Relaxed structures: AgCuIn4

In AgCuIn4, one Ag atom in 4 was replaced by Li, Cd or Pt. All runs used one cell of 24 atoms, in which the atoms and the lattice relaxed.

AgCuIn4 (I422), relaxed in PBEsol (VASP):
{"group": "I422", "cell": {"a": 6.741, "c": 5.407}, "sites": [["Ag", "2a", 0, 0, 0], ["Cu", "2b", 0, 0, 0.5], ["In", "8j", 0.1581, 0.3419, 0.75]]}

Li substituting for Ag in AgCuIn4 (I422), 1 in 4, relaxed in PBEsol (VASP):
{"group": "I422", "cell": {"a": 9.5, "c": 10.808}, "sites": [["Ag", "2b", 0, 0, 0.5], ["Ag", "4d", 0, 0.5, 0.25], ["Cu", "4c", 0, 0.5, 0], ["Cu", "4e", 0, 0, 0.247], ["In", "16k", 0.0894, 0.2464, 0.124], ["In", "16k", 0.0916, 0.2504, 0.625], ["Li", "2a", 0, 0, 0]]}

Cd substituting for Ag in AgCuIn4 (I422), 1 in 4, relaxed in PBEsol (VASP):
{"group": "I422", "cell": {"a": 9.604, "c": 10.806}, "sites": [["Ag", "2b", 0, 0, 0.5], ["Ag", "4d", 0, 0.5, 0.25], ["Cd", "2a", 0, 0, 0], ["Cu", "4c", 0, 0.5, 0], ["Cu", "4e", 0, 0, 0.2499], ["In", "16k", 0.0914, 0.2494, 0.6256], ["In", "16k", 0.0947, 0.2554, 0.1259]]}

Pt substituting for Ag in AgCuIn4 (I422), 1 in 4, relaxed in PBEsol (VASP):
{"group": "I422", "cell": {"a": 9.487, "c": 10.785}, "sites": [["Ag", "2b", 0, 0, 0.5], ["Ag", "4d", 0, 0.5, 0.25], ["Cu", "4c", 0, 0.5, 0], ["Cu", "4e", 0, 0, 0.2508], ["In", "16k", 0.0897, 0.2458, 0.1236], ["In", "16k", 0.0939, 0.2505, 0.6249], ["Pt", "2a", 0, 0, 0]]}
